Relaxed structures: SnSe

In SnSe, one Sn atom in 16 was replaced by Li, Cu or Pb. All runs used one cell of 32 atoms, in which the atoms and the lattice relaxed.

SnSe (Fm-3m), relaxed in r2SCAN:
{"group": "Fm-3m", "cell": {"a": 6.0}, "sites": [["Se", "4b", 0, 0, 0.5], ["Sn", "4a", 0, 0, 0]]}

SnSe (Fm-3m), relaxed in r2SCAN+rVV10+SOC:
{"group": "Fm-3m", "cell": {"a": 5.965}, "sites": [["Se", "4b", 0, 0, 0.5], ["Sn", "4a", 0, 0, 0]]}

Li substituting for Sn in SnSe (Fm-3m), 1 in 16, relaxed in r2SCAN:
{"group": "Im-3m", "cell": {"a": 11.953}, "sites": [["Li", "2a", 0, 0, 0], ["Se", "8c", 0.25, 0.25, 0.25], ["Se", "12d", 0, 0.25, 0.5], ["Se", "12e", 0, 0, 0.2459], ["Sn", "6b", 0, 0, 0.5], ["Sn", "24h", 0, 0.2476, 0.2476]]}

Li substituting for Sn in SnSe (Fm-3m), 1 in 16, relaxed in PBEsol:
{"group": "Im-3m", "cell": {"a": 11.825}, "sites": [["Li", "2a", 0, 0, 0], ["Se", "8c", 0.25, 0.25, 0.25], ["Se", "12d", 0, 0.25, 0.5], ["Se", "12e", 0, 0, 0.2456], ["Sn", "6b", 0, 0, 0.5], ["Sn", "24h", 0, 0.2479, 0.2479]]}

Li substituting for Sn in SnSe (Fm-3m), 1 in 16, relaxed in r2SCAN+rVV10+SOC:
{"group": "Im-3m", "cell": {"a": 11.884}, "sites": [["Li", "2a", 0, 0, 0], ["Se", "8c", 0.25, 0.25, 0.25], ["Se", "12d", 0, 0.25, 0.5], ["Se", "12e", 0, 0, 0.2454], ["Sn", "6b", 0, 0, 0.5], ["Sn", "24h", 0, 0.2477, 0.2477]]}

Cu substituting for Sn in SnSe (Fm-3m), 1 in 16, relaxed in r2SCAN (doubtful: the cells may differ in a second way, such as a distortion that only some of them made, so their differences needn't come from the stated change):
32
Lattice="-6.0185 6.0185 5.8799 -6.157 6.157 -6.1568 -5.8804 -6.0189 6.0184" pbc="T T T"
Sn -6.131 3.172 -3.155
Se -9.047 3.072 -3.056
Se -9.099 9.09 -3.141
Se -3.03 3.021 -3.004
Se -6.03 6.022 -3.024
Cu -0.707 0.698 -0.685
Sn -9.18 3.127 -0.175
Sn -6.128 6.119 -0.216
Sn -9.196 9.188 -0.226
Sn -6.119 0.101 -0.084
Se -12.004 2.979 -0.083
Sn -3.114 3.105 -0.086
Se -9.059 6.016 -0.087
Se -12.049 9.057 -0.125
Se -8.927 0.003 0.013
Se -5.989 3.032 0.019
Se -2.849 -0.042 0.055
Sn -12.098 3.129 2.744
Sn -9.134 6.121 2.791
Sn -5.991 -2.912 2.93
Sn -9.061 0.103 2.864
Sn -3 0.052 2.882
Sn -6.079 3.154 2.907
Se -12.007 6.016 2.864
Se -5.887 -0.039 3.003
Se -8.961 3.019 2.962
Se -5.985 5.976 3.053
Sn -9.016 3.152 5.844
Sn -5.99 0.092 5.934
Se -11.905 3.032 5.932
Se -8.921 -0.039 6.037
Sn -9.043 0.052 8.925

Cu substituting for Sn in SnSe (Fm-3m), 1 in 16, relaxed in PBEsol:
32
Lattice="-5.9248 5.9248 5.9046 -5.9468 5.9468 -5.9485 -5.9047 -5.9267 5.9265" pbc="T T T"
Sn -5.928 2.985 -2.972
Sn -8.868 5.937 -2.992
Se -8.896 8.888 -2.957
Se -8.885 2.962 -2.949
Se -2.966 2.958 -2.942
Se -5.917 5.908 -2.901
Cu -0.757 0.748 -0.734
Sn -5.948 5.94 -0.079
Se -8.828 -0.018 0.033
Sn -6.006 0.014 0.001
Se -2.855 -0.036 0.049
Se -11.824 2.866 0.027
Sn -8.921 2.933 0.003
Se -5.918 2.956 0.034
Sn -2.966 2.958 0.024
Se -8.89 5.908 0.007
Se -11.842 8.84 0.011
Sn -8.918 8.91 0
Sn -11.85 2.933 2.934
Sn -5.904 -2.968 2.986
Sn -8.898 -0.008 2.955
Se -5.896 -0.017 2.987
Se -8.875 2.95 2.978
Sn -5.924 2.987 3.006
Sn -14.847 5.936 2.984
Se -11.843 5.908 2.965
Sn -8.892 5.916 2.964
Se -5.898 5.889 3.072
Sn -5.927 0.071 5.928
Se -11.821 2.955 5.934
Sn -8.846 2.986 5.929
Se -8.869 -0.017 5.961

Cu substituting for Sn in SnSe (Fm-3m), 1 in 16, relaxed in r2SCAN+rVV10+SOC (doubtful: the cells may differ in a second way, such as a distortion that only some of them made, so their differences needn't come from the stated change):
32
Lattice="-5.9659 5.9659 5.8925 -6.0395 6.0395 -6.0397 -5.8926 -5.9662 5.9661" pbc="T T T"
Sn -6.025 3.078 -3.061
Se -8.954 3.005 -2.991
Se -2.99 2.982 -2.967
Se -5.963 5.954 -2.961
Se -8.979 8.971 -3.038
Cu -0.679 0.67 -0.654
Sn -9.053 3.031 -0.08
Sn -6.032 6.024 -0.148
Sn -9.051 9.043 -0.107
Se -8.878 -0.012 0.027
Sn -6.064 0.058 -0.042
Se -11.893 2.899 -0.011
Se -5.939 2.985 0.031
Sn -3.044 3.035 -0.031
Se -8.96 5.951 -0.023
Se -11.929 8.942 -0.047
Se -2.834 -0.048 0.063
Sn -11.964 3.032 2.83
Sn -5.949 -2.93 2.947
Sn -8.979 0.05 2.905
Sn -2.967 0.023 2.904
Se -11.905 5.95 2.922
Sn -9.01 6.014 2.873
Se -5.885 -0.036 2.995
Se -8.906 2.979 2.975
Sn -5.998 3.079 2.951
Se -5.927 5.919 3.083
Sn -5.959 0.089 5.924
Se -11.852 2.985 5.943
Sn -8.932 3.078 5.886
Se -8.886 -0.036 5.997
Sn -8.98 0.023 8.917

Pb substituting for Sn in SnSe (Fm-3m), 1 in 16, relaxed in r2SCAN:
{"group": "Im-3m", "cell": {"a": 12.021}, "sites": [["Pb", "2a", 0, 0, 0], ["Se", "8c", 0.25, 0.25, 0.25], ["Se", "12d", 0, 0.25, 0.5], ["Se", "12e", 0, 0, 0.2534], ["Sn", "6b", 0, 0, 0.5], ["Sn", "24h", 0, 0.2503, 0.2503]]}

Pb substituting for Sn in SnSe (Fm-3m), 1 in 16, relaxed in PBEsol:
{"group": "Im-3m", "cell": {"a": 11.886}, "sites": [["Pb", "2a", 0, 0, 0], ["Se", "8c", 0.25, 0.25, 0.25], ["Se", "12d", 0, 0.25, 0.5], ["Se", "12e", 0, 0, 0.2533], ["Sn", "6b", 0, 0, 0.5], ["Sn", "24h", 0, 0.2502, 0.2502]]}

Pb substituting for Sn in SnSe (Fm-3m), 1 in 16, relaxed in r2SCAN+rVV10+SOC:
{"group": "Im-3m", "cell": {"a": 11.949}, "sites": [["Pb", "2a", 0, 0, 0], ["Se", "8c", 0.25, 0.25, 0.25], ["Se", "12d", 0, 0.25, 0.5], ["Se", "12e", 0, 0, 0.2537], ["Sn", "6b", 0, 0, 0.5], ["Sn", "24h", 0, 0.2502, 0.2502]]}
